Cubic MgPtAgIn from first principles

MgPtAgIn was modelled from MgPtCuIn (F-43m) by replacing Cu by Ag.

r2SCAN: meta-GGA DFT (our DFT code), gave the structure
HSE06: hybrid DFT (our DFT code), relaxed for itself

Computing times, on virtual CPUs of a shared Intel Xeon server
Method | k-points | One run
r2SCAN (our DFT code) | 10×10×10 | 60 s on 1 CPU
rSCAN (GPAW) | 10×10×10 | not given
HSE06 (our DFT code) | 8×8×8 | 66 s on 4 CPUs
One run is the wall time to compute the 4-atom cell from scratch, at fixed geometry with those k-points, plus any analysis of its bands, orbitals and charges, which differs between methods.

The plasma energy is the unscreened one, from the bands' slopes on the Fermi surface, which was sampled on a fine grid of its own, and not on the k-mesh. It is not the plasmon's energy, which is shifted by transitions between bands. Among metals that have been measured, Drude fits to optical data mostly come within 10% of such values for simple and noble metals. They are up to about 40% lower for transition metals and their compounds, and lower still for strongly correlated ones. Spin-orbit coupling can matter with Pt: in tests on metals with 5d elements, it lowered the plasma energy by 5% typically and 17% at most. The resistivity is only the part that phonons cause in a perfect, ordered crystal, by the Boltzmann equation with harmonic phonons and no thermal expansion. In tests, half of 74 compounds measured 1.1 to 2 times r2SCAN's value, or 1.2 to 2.1 times PBEsol's, in part from their defects. A quarter measured more, carbides often several times as much, and a few about a third less than was computed. Spin-orbit coupling is left out, and can matter with Pt: in tests with Ta, W, Re, Ir and Pt, leaving it out put the resistivity 4 to 36% low. HSE06 tends to make a metal's bands too wide and its moments too large, so a GGA is often nearer to measurement.

The crystal is cubic (F-43m). Its primitive cell in extended XYZ format, in Å:
4
Lattice="0 3.2718 3.2718 3.2718 0 3.2718 3.2718 3.2718 0" pbc="T T T"
Mg 0 0 0
Ag 1.636 1.636 1.636
In 3.272 3.272 3.272
Pt 4.908 4.908 4.908

Formation energy (eV/atom): r2SCAN gives −0.485, HSE06 gives −0.544
Volume per atom (Å³): r2SCAN gives 17.51, HSE06 gives 17.60
Resistivity from phonons at 300 K (mean over directions), in μΩ cm: r2SCAN gives 7.54
Drude plasma energy (mean over directions), in eV: r2SCAN gives 7.89

It has no band gap in r2SCAN, and the states at the Fermi level are mainly In p and Pt d. It has none in HSE06 either.

At 0 K, r2SCAN finds no imaginary vibration in a supercell of 256 atoms.